Trigonal Pd4Se5S3 from first principles

This crystal was derived from PdSe2 (Pbca) by replacing 37.5% of the Se by S in an ordered pattern.

Method
PBE: plane-wave DFT (Quantum ESPRESSO), gave the structure
PET-OMAD-S: machine-learned potential, relaxed for itself

Computing times, on virtual CPUs of a shared server
Method | k-points | One run
PBE (Quantum ESPRESSO) | 5×5×5 | 2.7 min on 4 CPUs
PET-OMAD-S | n/a | under 1 s on 1 CPU
One run is the wall time to compute the 12-atom cell from scratch, at fixed geometry with those k-points, plus any analysis of its bands, orbitals and charges, which differs between methods.

The density of states is a broadened average over interpolated bands, and can be 20% or more from the value at the Fermi level itself. The formation energy's elemental references include the S8 molecule. The k-mesh alone can make changes of about 3% in the density of states, so its trend here is hardly resolved.

Structure
The crystal is trigonal (R3). Its primitive cell in fractional coordinates:
a, b, c = 6.16, 6.16, 6.16 Å; α, β, γ = 89.97°, 90.03°, 89.97°
S 0.6049 0.1032 0.104
S 0.104 0.3951 0.8968
S 0.8968 0.896 0.6049
Se 0.3881 0.6119 0.3881
Se 0.1069 0.1075 0.3924
Se 0.614 0.386 0.614
Se 0.8925 0.6076 0.1069
Se 0.3924 0.8931 0.8925
Pd 0.5106 0.9983 0.4954
Pd 0.0017 0.5046 0.5106
Pd 0.4954 0.4894 0.0017
Pd 0.993 0.007 0.993

Properties
Property | Method and value
Formation energy (eV/atom) | PBE gives −0.215, PET-OMAD-S gives −0.289
Volume per atom (Å³) | PBE gives 19.48, PET-OMAD-S gives 18.41
Bulk modulus (GPa) | PET-OMAD-S gives 94
Density of states within 0.4 eV of E_F (states/eV per atom) | PBE gives 0.56

It has no band gap in PBE, and the states at the Fermi level are mainly Pd d and Se p.

Stability
At 0 K, PET-OMAD-S finds no imaginary vibration at the zone centre.